Relaxed structures: InN

Films of InN with (10-10) faces were cut to different thicknesses. Each has the bulk's composition, and bare surfaces. The in-plane lattice was held at the bulk's, and all atoms relaxed.

The (10-10) surface of InN (P63mc), 6.2 Å film, relaxed in PBE (VASP):
8
Lattice="3.5827 0 0 0 5.7906 0 0 0 17.1257" pbc="T T F"
N 1.791 3.641 6.471
In 1.791 5.674 6.847
In 0 2.931 7.329
N 0 0.777 7.555
N 0 3.672 9.571
In 0 0.036 9.797
In 1.791 2.779 10.279
N 1.791 0.746 10.655

The (10-10) surface of InN (P63mc), 9.3 Å film, relaxed in PBE (VASP):
12
Lattice="3.5827 0 0 0 5.7906 0 0 0 20.2199" pbc="T T F"
N 1.791 3.609 6.476
In 1.791 5.648 6.786
In 0 2.942 7.408
N 0 0.766 7.527
N 0 3.639 9.571
In 0 0.035 9.672
In 1.791 2.931 10.547
N 1.791 0.743 10.649
N 1.791 3.661 12.692
In 1.791 0.047 12.812
In 0 2.753 13.434
N 0 0.714 13.744

The (10-10) surface of InN (P63mc), 12.4 Å film, relaxed in PBE (VASP):
16
Lattice="3.5827 0 0 0 5.7906 0 0 0 23.3141" pbc="T T F"
N 1.791 3.597 6.473
In 1.791 5.638 6.772
In 0 2.938 7.419
N 0 0.759 7.519
In 0 0.017 9.647
N 0 3.624 9.573
N 1.791 0.743 10.632
In 1.791 2.939 10.589
In 1.791 0.044 12.725
N 1.791 3.638 12.682
N 0 0.729 13.741
In 0 2.913 13.667
N 0 3.654 15.795
In 0 0.043 15.895
In 1.791 2.742 16.542
N 1.791 0.702 16.841

The (10-10) surface of InN (P63mc), 15.5 Å film, relaxed in PBE (VASP):
20
Lattice="3.5827 0 0 0 5.7906 0 0 0 26.4084" pbc="T T F"
N 1.791 3.591 6.467
In 1.791 5.631 6.764
In 0 2.934 7.416
N 0 0.753 7.512
In 0 0.01 9.638
N 0 3.617 9.569
N 1.791 0.739 10.625
In 1.791 2.938 10.594
In 1.791 0.03 12.704
N 1.791 3.628 12.681
N 0 0.733 13.727
In 0 2.925 13.704
In 0 0.043 15.815
N 0 3.634 15.783
N 1.791 0.722 16.84
In 1.791 2.905 16.771
N 1.791 3.648 18.896
In 1.791 0.038 18.993
In 0 2.736 19.645
N 0 0.696 19.942
